Relaxed structures: Sn2SSe

Sheets with different numbers of (001) layers were taken from layered Sn2SSe, stacked as in the bulk. Indices refer to the conventional cell of the ordered crystal (P21/m). Each sheet stands free in vacuum, and its atoms and in-plane lattice relaxed.

Sn2SSe (P21/m), relaxed in rev-vdW-DF2 (Quantum ESPRESSO):
{"group": "P2_1/m", "cell": {"a": 4.407, "b": 4.12, "c": 11.482, "beta": 90.01}, "sites": [["S", "2e", 0.4765, 0.75, 0.8568], ["Se", "2e", 0.028, 0.75, 0.3528], ["Sn", "2e", 0.1304, 0.75, 0.1142], ["Sn", "2e", 0.4039, 0.75, 0.6266]]}

A sheet of Sn2SSe (P21/m), 1 layer, relaxed in rev-vdW-DF2 (Quantum ESPRESSO):
8
Lattice="4.1435 0 0 0 4.3706 0 0 0 21.5605" pbc="T T F"
Sn 1.036 2.534 6.541
Se 3.108 0.11 6.717
S 1.036 2.276 9.154
Sn 3.108 0.523 9.446
Sn 1.036 3.847 12.114
S 3.108 2.095 12.407
Se 1.036 4.26 14.844
Sn 3.108 1.836 15.019

A sheet of Sn2SSe (P21/m), 2 layers, relaxed in rev-vdW-DF2 (Quantum ESPRESSO):
16
Lattice="4.131 0 0 0 4.3889 0 0 0 33.0097" pbc="T T F"
Sn 1.033 2.556 6.519
Se 3.098 0.111 6.695
S 1.033 2.286 9.134
Sn 3.098 0.531 9.428
Sn 1.033 3.82 12.075
S 3.098 2.09 12.406
Se 1.033 4.265 14.813
Sn 3.098 1.78 15.048
Sn 1.033 2.604 17.962
Se 3.098 0.119 18.197
S 1.033 2.294 20.604
Sn 3.098 0.564 20.934
Sn 1.033 3.853 23.582
S 3.098 2.098 23.876
Se 1.033 4.273 26.315
Sn 3.098 1.828 26.491
